Relaxed structures: YScO4

In YScO4, a fraction x of the Y atoms was replaced by La. Every composition used one cell of 12 atoms with 2 of these sites, and the atoms and the lattice relaxed.

LaYSc2O8 (Cm), relaxed in PBEsol (VASP):
{"group": "Cm", "cell": {"a": 13.03, "b": 3.682, "c": 6.626, "beta": 113.4}, "sites": [["La", "2a", 0.4963, 0.5, 0.0105], ["O", "2a", 0.0493, 0, 0.7103], ["O", "2a", 0.0571, 0.5, 0.2403], ["O", "2a", 0.1955, 0.5, 0.6631], ["O", "2a", 0.1971, 0, 0.1597], ["O", "2a", 0.319, 0.5, 0.0523], ["O", "2a", 0.3276, 0, 0.5466], ["O", "2a", 0.3774, 0, 0.7881], ["O", "2a", 0.3867, 0.5, 0.2931], ["Sc", "2a", 0.2251, 0, 0.8645], ["Sc", "2a", 0.2307, 0.5, 0.3692], ["Y", "2a", 0.0019, 0.5, 0.5084]]}

LaScO4 (Cm), relaxed in r2SCAN (VASP):
{"group": "Cm", "cell": {"a": 6.627, "b": 3.837, "c": 6.195, "beta": 97.79}, "sites": [["La", "2a", 0.0198, 0, 0.004], ["O", "2a", 0.17, 0.5, 0.8826], ["O", "2a", 0.2286, 0, 0.3669], ["O", "2a", 0.4022, 0, 0.2359], ["O", "2a", 0.4636, 0.5, 0.6034], ["Sc", "2a", 0.1371, 0.5, 0.5433]]}

LaScO4 (Cm), relaxed in PBEsol (VASP):
{"group": "Cm", "cell": {"a": 6.584, "b": 3.82, "c": 6.126, "beta": 97.64}, "sites": [["La", "2a", 0.0196, 0, 0.0045], ["O", "2a", 0.1698, 0.5, 0.8828], ["O", "2a", 0.2282, 0, 0.3684], ["O", "2a", 0.4011, 0, 0.2348], ["O", "2a", 0.464, 0.5, 0.6024], ["Sc", "2a", 0.1385, 0.5, 0.5433]]}
